Relaxed structures: VFePt2

In VFePt2, every Fe atom was replaced by Ni, Ru or Os. Each began in the structure of VFePt2, and the atoms and the lattice relaxed within its symmetry.

VFePt2 (P4/mmm), spin-polarized, relaxed in r2SCAN+rVV10 (doubtful):
{"group": "P4/mmm", "cell": {"a": 3.832, "c": 3.804}, "sites": [["Fe", "1c", 0.5, 0.5, 0], ["Pt", "2e", 0, 0.5, 0.5], ["V", "1a", 0, 0, 0]]}

VNiPt2 (P4/mmm), spin-polarized, relaxed in PBEsol:
{"group": "P4/mmm", "cell": {"a": 3.808, "c": 3.677}, "sites": [["Ni", "1c", 0.5, 0.5, 0], ["Pt", "2e", 0, 0.5, 0.5], ["V", "1a", 0, 0, 0]]}

VNiPt2 (P4/mmm), spin-polarized, relaxed in r2SCAN+rVV10:
{"group": "P4/mmm", "cell": {"a": 3.831, "c": 3.671}, "sites": [["Ni", "1c", 0.5, 0.5, 0], ["Pt", "2e", 0, 0.5, 0.5], ["V", "1a", 0, 0, 0]]}

VRuPt2 (P4/mmm), spin-polarized, relaxed in r2SCAN (doubtful):
{"group": "P4/mmm", "cell": {"a": 3.795, "c": 3.952}, "sites": [["Pt", "2e", 0, 0.5, 0.5], ["Ru", "1c", 0.5, 0.5, 0], ["V", "1a", 0, 0, 0]]}

VRuPt2 (P4/mmm), spin-polarized, relaxed in PBEsol:
{"group": "P4/mmm", "cell": {"a": 3.769, "c": 3.922}, "sites": [["Pt", "2e", 0, 0.5, 0.5], ["Ru", "1c", 0.5, 0.5, 0], ["V", "1a", 0, 0, 0]]}

VRuPt2 (P4/mmm), spin-polarized, relaxed in r2SCAN+rVV10 (doubtful):
{"group": "P4/mmm", "cell": {"a": 3.782, "c": 3.94}, "sites": [["Pt", "2e", 0, 0.5, 0.5], ["Ru", "1c", 0.5, 0.5, 0], ["V", "1a", 0, 0, 0]]}

VOsPt2 (P4/mmm), spin-polarized, relaxed in PBEsol:
{"group": "P4/mmm", "cell": {"a": 3.772, "c": 3.952}, "sites": [["Os", "1c", 0.5, 0.5, 0], ["Pt", "2e", 0, 0.5, 0.5], ["V", "1a", 0, 0, 0]]}

VOsPt2 (P4/mmm), spin-polarized, relaxed in r2SCAN+rVV10:
{"group": "P4/mmm", "cell": {"a": 3.78, "c": 3.97}, "sites": [["Os", "1c", 0.5, 0.5, 0], ["Pt", "2e", 0, 0.5, 0.5], ["V", "1a", 0, 0, 0]]}

VRuPt2 (P4/mmm), held on the lattice of VFePt2, relaxed in r2SCAN:
{"group": "P4/mmm", "cell": {"a": 3.847, "c": 3.819}, "sites": [["Pt", "2e", 0, 0.5, 0.5], ["Ru", "1c", 0.5, 0.5, 0], ["V", "1a", 0, 0, 0]]}

VRuPt2 (P4/mmm), held on the lattice of VFePt2, relaxed in PBEsol:
{"group": "P4/mmm", "cell": {"a": 3.782, "c": 3.786}, "sites": [["Pt", "2e", 0, 0.5, 0.5], ["Ru", "1c", 0.5, 0.5, 0], ["V", "1a", 0, 0, 0]]}

VRuPt2 (P4/mmm), held on the lattice of VFePt2, relaxed in r2SCAN+rVV10:
{"group": "P4/mmm", "cell": {"a": 3.833, "c": 3.805}, "sites": [["Pt", "2e", 0, 0.5, 0.5], ["Ru", "1c", 0.5, 0.5, 0], ["V", "1a", 0, 0, 0]]}
